Tetragonal Ba2Hf2N3F3 from first principles

Ba2Hf2N3F3 was modelled from Ba2Ti2N3F3 (Cm; itself made from BaTiO3 by substitution) by replacing Ti by Hf.

VASP relaxed the cell in PBE, with PBE PAW potentials (N, F, Ba_sv, Hf_pv), a 520 eV cutoff, Gaussian smearing of 0.1 eV. A copy was also relaxed with the machine-learned potential PET-MAD-S 1.6.

Computing times, on virtual CPUs of a shared server
Method | k-points | One run
PBE (VASP) | 8×8×4 | 3 min on 2 CPUs
r2SCAN (VASP) | 8×8×4 | 4.1 min on 4 CPUs
PET-MAD-S 1.6 | n/a | under 1 s on 1 CPU
One run is the wall time to compute the 10-atom cell from scratch, at fixed geometry with those k-points, plus any analysis of its bands, orbitals and charges, which differs between methods.

The density of states is a broadened average over interpolated bands, and can be 20% or more from the value at the Fermi level itself.

Formation energy (eV/atom): PBE gives −2.183, PET-MAD-S 1.6 gives −2.485
Volume per atom (Å³): PBE gives 17.49, PET-MAD-S 1.6 gives 16.28
Bulk modulus (GPa): PET-MAD-S 1.6 gives 80
Density of states at E_F (states/eV per atom): PBE gives 0.12

It has no band gap in PBE, and the states at the Fermi level are mainly Hf d and N p.

At 0 K, PET-MAD-S 1.6 finds no imaginary vibration in a supercell of 40 atoms.

{"space_group": "P4mm (No. 99)", "abc_angstrom": [4.262, 4.262, 9.625], "angles": [90, 90, 90], "sites": [["N", "2c", 0, 0.5, 0.2516], ["N", "1b", 0.5, 0.5, 0.5145], ["F", "2c", 0, 0.5, 0.7394], ["F", "1b", 0.5, 0.5, 0.937], ["Hf", "1b", 0.5, 0.5, 0.2892], ["Hf", "1b", 0.5, 0.5, 0.7138], ["Ba", "1a", 0, 0, 0.0776], ["Ba", "1a", 0, 0, 0.4571]]}